Relaxed structures: Sc2Si2O7

Biaxial strain was applied to Sc2Si2O7 in the (100) plane. Positive strain is tensile. The atoms and the rest of the lattice relaxed, so that the only stress is the imposed one.

Sc2Si2O7 (C2/m), relaxed in mBEEF (VASP):
{"group": "C2/m", "cell": {"a": 6.545, "b": 8.574, "c": 4.7, "beta": 102.59}, "sites": [["O", "2c", 0, 0, 0.5], ["O", "4i", 0.1096, 0.5, 0.2819], ["O", "8j", 0.2349, 0.1557, 0.2135], ["Sc", "4g", 0, 0.3105, 0], ["Si", "4i", 0.2221, 0, 0.4077]]}

Sc2Si2O7 (C2/m), -3% biaxial strain in the (100) plane, relaxed in r2SCAN (our DFT code):
{"group": "C2/m", "cell": {"a": 6.638, "b": 8.244, "c": 4.548, "beta": 101.35}, "sites": [["O", "2c", 0, 0, 0.5], ["O", "4i", 0.1084, 0.5, 0.2728], ["O", "8j", 0.2407, 0.1611, 0.2191], ["Sc", "4g", 0, 0.3043, 0], ["Si", "4i", 0.2251, 0, 0.4165]]}

Sc2Si2O7 (C2/m), -3% biaxial strain in the (100) plane, relaxed in PBEsol (our DFT code):
{"group": "C2/m", "cell": {"a": 6.613, "b": 8.234, "c": 4.555, "beta": 101.24}, "sites": [["O", "2c", 0, 0, 0.5], ["O", "4i", 0.1057, 0.5, 0.2716], ["O", "8j", 0.2414, 0.1624, 0.2183], ["Sc", "4g", 0, 0.304, 0], ["Si", "4i", 0.227, 0, 0.4163]]}

Sc2Si2O7 (C2/m), -3% biaxial strain in the (100) plane, relaxed in LDA (VASP):
{"group": "C2/m", "cell": {"a": 6.566, "b": 8.164, "c": 4.533, "beta": 101.01}, "sites": [["O", "2c", 0, 0, 0.5], ["O", "4i", 0.1042, 0.5, 0.2704], ["O", "8j", 0.2427, 0.1634, 0.2195], ["Sc", "4g", 0, 0.303, 0], ["Si", "4i", 0.2285, 0, 0.4178]]}

Sc2Si2O7 (C2/m), -3% biaxial strain in the (100) plane, relaxed in r2SCAN+D3(BJ)-ATM (our DFT code):
{"group": "C2/m", "cell": {"a": 6.628, "b": 8.222, "c": 4.54, "beta": 101.27}, "sites": [["O", "2c", 0, 0, 0.5], ["O", "4i", 0.1082, 0.5, 0.2723], ["O", "8j", 0.2412, 0.1615, 0.2198], ["Sc", "4g", 0, 0.3038, 0], ["Si", "4i", 0.2256, 0, 0.4171]]}

Sc2Si2O7 (C2/m), -3% biaxial strain in the (100) plane, relaxed in mBEEF (VASP):
{"group": "C2/m", "cell": {"a": 6.654, "b": 8.318, "c": 4.56, "beta": 101.2}, "sites": [["O", "2c", 0, 0, 0.5], ["O", "4i", 0.1114, 0.5, 0.2749], ["O", "8j", 0.2396, 0.1592, 0.2197], ["Sc", "4g", 0, 0.3046, 0], ["Si", "4i", 0.2237, 0, 0.4163]]}

Sc2Si2O7 (C2/m), -3% biaxial strain in the (100) plane, relaxed in HSE06 (our DFT code):
{"group": "C2/m", "cell": {"a": 6.62, "b": 8.257, "c": 4.547, "beta": 101.4}, "sites": [["O", "2c", 0, 0, 0.5], ["O", "4i", 0.1081, 0.5, 0.2737], ["O", "8j", 0.2398, 0.1607, 0.2178], ["Sc", "4g", 0, 0.3051, 0], ["Si", "4i", 0.225, 0, 0.4153]]}

Sc2Si2O7 (C2/m), -1.5% biaxial strain in the (100) plane, relaxed in r2SCAN (our DFT code):
{"group": "C2/m", "cell": {"a": 6.576, "b": 8.372, "c": 4.618, "beta": 102.1}, "sites": [["O", "2c", 0, 0, 0.5], ["O", "4i", 0.1074, 0.5, 0.2763], ["O", "8j", 0.2383, 0.1592, 0.216], ["Sc", "4g", 0, 0.3071, 0], ["Si", "4i", 0.2244, 0, 0.4121]]}

Sc2Si2O7 (C2/m), -1.5% biaxial strain in the (100) plane, relaxed in PBEsol (our DFT code):
{"group": "C2/m", "cell": {"a": 6.547, "b": 8.361, "c": 4.625, "beta": 101.98}, "sites": [["O", "2c", 0, 0, 0.5], ["O", "4i", 0.1045, 0.5, 0.2752], ["O", "8j", 0.239, 0.1606, 0.215], ["Sc", "4g", 0, 0.3069, 0], ["Si", "4i", 0.2264, 0, 0.4116]]}

Sc2Si2O7 (C2/m), -1.5% biaxial strain in the (100) plane, relaxed in LDA (VASP):
{"group": "C2/m", "cell": {"a": 6.499, "b": 8.291, "c": 4.603, "beta": 101.78}, "sites": [["O", "2c", 0, 0, 0.5], ["O", "4i", 0.1031, 0.5, 0.2742], ["O", "8j", 0.2401, 0.1615, 0.2159], ["Sc", "4g", 0, 0.3061, 0], ["Si", "4i", 0.2279, 0, 0.4129]]}

Sc2Si2O7 (C2/m), -1.5% biaxial strain in the (100) plane, relaxed in r2SCAN+D3(BJ)-ATM (our DFT code):
{"group": "C2/m", "cell": {"a": 6.566, "b": 8.349, "c": 4.61, "beta": 102.03}, "sites": [["O", "2c", 0, 0, 0.5], ["O", "4i", 0.1071, 0.5, 0.2758], ["O", "8j", 0.2388, 0.1596, 0.2166], ["Sc", "4g", 0, 0.3067, 0], ["Si", "4i", 0.2249, 0, 0.4126]]}

Sc2Si2O7 (C2/m), -1.5% biaxial strain in the (100) plane, relaxed in mBEEF (VASP):
{"group": "C2/m", "cell": {"a": 6.6, "b": 8.446, "c": 4.63, "beta": 101.97}, "sites": [["O", "2c", 0, 0, 0.5], ["O", "4i", 0.1106, 0.5, 0.2788], ["O", "8j", 0.2371, 0.1573, 0.2162], ["Sc", "4g", 0, 0.3081, 0], ["Si", "4i", 0.2226, 0, 0.4114]]}

Sc2Si2O7 (C2/m), -1.5% biaxial strain in the (100) plane, relaxed in HSE06 (our DFT code):
{"group": "C2/m", "cell": {"a": 6.558, "b": 8.385, "c": 4.618, "beta": 102.14}, "sites": [["O", "2c", 0, 0, 0.5], ["O", "4i", 0.107, 0.5, 0.277], ["O", "8j", 0.2375, 0.1589, 0.2148], ["Sc", "4g", 0, 0.3078, 0], ["Si", "4i", 0.2245, 0, 0.411]]}

Sc2Si2O7 (C2/m), +1.5% biaxial strain in the (100) plane, relaxed in r2SCAN (our DFT code):
{"group": "C2/m", "cell": {"a": 6.45, "b": 8.627, "c": 4.759, "beta": 103.42}, "sites": [["O", "2c", 0, 0, 0.5], ["O", "4i", 0.1046, 0.5, 0.2824], ["O", "8j", 0.2336, 0.156, 0.2107], ["Sc", "4g", 0, 0.3119, 0], ["Si", "4i", 0.2237, 0, 0.4044]]}

Sc2Si2O7 (C2/m), +1.5% biaxial strain in the (100) plane, relaxed in PBEsol (our DFT code):
{"group": "C2/m", "cell": {"a": 6.41, "b": 8.616, "c": 4.766, "beta": 103.26}, "sites": [["O", "2c", 0, 0, 0.5], ["O", "4i", 0.1014, 0.5, 0.2816], ["O", "8j", 0.2339, 0.1573, 0.2091], ["Sc", "4g", 0, 0.3118, 0], ["Si", "4i", 0.2261, 0, 0.4035]]}

Sc2Si2O7 (C2/m), +1.5% biaxial strain in the (100) plane, relaxed in LDA (VASP):
{"group": "C2/m", "cell": {"a": 6.358, "b": 8.543, "c": 4.743, "beta": 103.12}, "sites": [["O", "2c", 0, 0, 0.5], ["O", "4i", 0.0996, 0.5, 0.2811], ["O", "8j", 0.2347, 0.1581, 0.2093], ["Sc", "4g", 0, 0.3114, 0], ["Si", "4i", 0.2275, 0, 0.4041]]}

Sc2Si2O7 (C2/m), +1.5% biaxial strain in the (100) plane, relaxed in r2SCAN+D3(BJ)-ATM (our DFT code):
{"group": "C2/m", "cell": {"a": 6.439, "b": 8.603, "c": 4.75, "beta": 103.37}, "sites": [["O", "2c", 0, 0, 0.5], ["O", "4i", 0.1044, 0.5, 0.282], ["O", "8j", 0.234, 0.1563, 0.2111], ["Sc", "4g", 0, 0.3117, 0], ["Si", "4i", 0.2241, 0, 0.4047]]}

Sc2Si2O7 (C2/m), +1.5% biaxial strain in the (100) plane, relaxed in mBEEF (VASP):
{"group": "C2/m", "cell": {"a": 6.481, "b": 8.704, "c": 4.771, "beta": 103.28}, "sites": [["O", "2c", 0, 0, 0.5], ["O", "4i", 0.108, 0.5, 0.285], ["O", "8j", 0.2325, 0.1541, 0.211], ["Sc", "4g", 0, 0.3133, 0], ["Si", "4i", 0.2217, 0, 0.4037]]}

Sc2Si2O7 (C2/m), +1.5% biaxial strain in the (100) plane, relaxed in HSE06 (our DFT code):
{"group": "C2/m", "cell": {"a": 6.43, "b": 8.641, "c": 4.758, "beta": 103.4}, "sites": [["O", "2c", 0, 0, 0.5], ["O", "4i", 0.1042, 0.5, 0.2829], ["O", "8j", 0.233, 0.1557, 0.2097], ["Sc", "4g", 0, 0.3124, 0], ["Si", "4i", 0.224, 0, 0.4035]]}

Sc2Si2O7 (C2/m), +3% biaxial strain in the (100) plane, relaxed in r2SCAN (our DFT code):
{"group": "C2/m", "cell": {"a": 6.386, "b": 8.754, "c": 4.829, "beta": 103.95}, "sites": [["O", "2c", 0, 0, 0.5], ["O", "4i", 0.1029, 0.5, 0.285], ["O", "8j", 0.2315, 0.1546, 0.2087], ["Sc", "4g", 0, 0.3138, 0], ["Si", "4i", 0.2239, 0, 0.4013]]}

Sc2Si2O7 (C2/m), +3% biaxial strain in the (100) plane, relaxed in PBEsol (our DFT code):
{"group": "C2/m", "cell": {"a": 6.337, "b": 8.743, "c": 4.836, "beta": 103.73}, "sites": [["O", "2c", 0, 0, 0.5], ["O", "4i", 0.0992, 0.5, 0.2844], ["O", "8j", 0.2315, 0.1559, 0.2068], ["Sc", "4g", 0, 0.3137, 0], ["Si", "4i", 0.2266, 0, 0.4001]]}

Sc2Si2O7 (C2/m), +3% biaxial strain in the (100) plane, relaxed in LDA (VASP):
{"group": "C2/m", "cell": {"a": 6.282, "b": 8.669, "c": 4.814, "beta": 103.63}, "sites": [["O", "2c", 0, 0, 0.5], ["O", "4i", 0.0973, 0.5, 0.2841], ["O", "8j", 0.2321, 0.1567, 0.2068], ["Sc", "4g", 0, 0.3134, 0], ["Si", "4i", 0.228, 0, 0.4004]]}

Sc2Si2O7 (C2/m), +3% biaxial strain in the (100) plane, relaxed in r2SCAN+D3(BJ)-ATM (our DFT code):
{"group": "C2/m", "cell": {"a": 6.375, "b": 8.73, "c": 4.821, "beta": 103.91}, "sites": [["O", "2c", 0, 0, 0.5], ["O", "4i", 0.1026, 0.5, 0.2847], ["O", "8j", 0.2318, 0.1549, 0.209], ["Sc", "4g", 0, 0.3136, 0], ["Si", "4i", 0.2242, 0, 0.4015]]}

Sc2Si2O7 (C2/m), +3% biaxial strain in the (100) plane, relaxed in mBEEF (VASP):
{"group": "C2/m", "cell": {"a": 6.413, "b": 8.832, "c": 4.842, "beta": 103.85}, "sites": [["O", "2c", 0, 0, 0.5], ["O", "4i", 0.1061, 0.5, 0.2875], ["O", "8j", 0.2305, 0.1528, 0.2093], ["Sc", "4g", 0, 0.3155, 0], ["Si", "4i", 0.2218, 0, 0.4006]]}

Sc2Si2O7 (C2/m), +3% biaxial strain in the (100) plane, relaxed in HSE06 (our DFT code):
{"group": "C2/m", "cell": {"a": 6.364, "b": 8.768, "c": 4.829, "beta": 103.88}, "sites": [["O", "2c", 0, 0, 0.5], ["O", "4i", 0.1024, 0.5, 0.2855], ["O", "8j", 0.231, 0.1544, 0.2078], ["Sc", "4g", 0, 0.3142, 0], ["Si", "4i", 0.2243, 0, 0.4004]]}

Sc2Si2O7 (C2/m), +3% biaxial strain in the (100) plane, other dimensions held, relaxed in r2SCAN (our DFT code):
{"group": "C2/m", "cell": {"a": 6.523, "b": 8.754, "c": 4.829, "beta": 103.16}, "sites": [["O", "2c", 0, 0, 0.5], ["O", "4i", 0.1071, 0.5, 0.2848], ["O", "8j", 0.2321, 0.1542, 0.2095], ["Sc", "4g", 0, 0.3131, 0], ["Si", "4i", 0.2223, 0, 0.4039]]}

Sc2Si2O7 (C2/m), +3% biaxial strain in the (100) plane, other dimensions held, relaxed in PBEsol (our DFT code):
{"group": "C2/m", "cell": {"a": 6.489, "b": 8.743, "c": 4.836, "beta": 103.03}, "sites": [["O", "2c", 0, 0, 0.5], ["O", "4i", 0.104, 0.5, 0.2841], ["O", "8j", 0.2323, 0.1554, 0.2075], ["Sc", "4g", 0, 0.313, 0], ["Si", "4i", 0.2244, 0, 0.4029]]}

Sc2Si2O7 (C2/m), +3% biaxial strain in the (100) plane, other dimensions held, relaxed in LDA (VASP):
{"group": "C2/m", "cell": {"a": 6.438, "b": 8.669, "c": 4.814, "beta": 102.86}, "sites": [["O", "2c", 0, 0, 0.5], ["O", "4i", 0.1024, 0.5, 0.2836], ["O", "8j", 0.233, 0.1561, 0.2073], ["Sc", "4g", 0, 0.3126, 0], ["Si", "4i", 0.2258, 0, 0.4035]]}

Sc2Si2O7 (C2/m), +3% biaxial strain in the (100) plane, other dimensions held, relaxed in r2SCAN+D3(BJ)-ATM (our DFT code):
{"group": "C2/m", "cell": {"a": 6.512, "b": 8.73, "c": 4.82, "beta": 103.1}, "sites": [["O", "2c", 0, 0, 0.5], ["O", "4i", 0.1068, 0.5, 0.2845], ["O", "8j", 0.2324, 0.1545, 0.2097], ["Sc", "4g", 0, 0.3129, 0], ["Si", "4i", 0.2227, 0, 0.4042]]}

Sc2Si2O7 (C2/m), +3% biaxial strain in the (100) plane, other dimensions held, relaxed in mBEEF (VASP):
{"group": "C2/m", "cell": {"a": 6.552, "b": 8.832, "c": 4.842, "beta": 102.96}, "sites": [["O", "2c", 0, 0, 0.5], ["O", "4i", 0.1104, 0.5, 0.2863], ["O", "8j", 0.2317, 0.1524, 0.2111], ["Sc", "4g", 0, 0.3132, 0], ["Si", "4i", 0.2209, 0, 0.4045]]}

Sc2Si2O7 (C2/m), +3% biaxial strain in the (100) plane, other dimensions held, relaxed in HSE06 (our DFT code):
{"group": "C2/m", "cell": {"a": 6.504, "b": 8.768, "c": 4.829, "beta": 103.17}, "sites": [["O", "2c", 0, 0, 0.5], ["O", "4i", 0.1067, 0.5, 0.2852], ["O", "8j", 0.2316, 0.1539, 0.2086], ["Sc", "4g", 0, 0.3136, 0], ["Si", "4i", 0.2225, 0, 0.403]]}
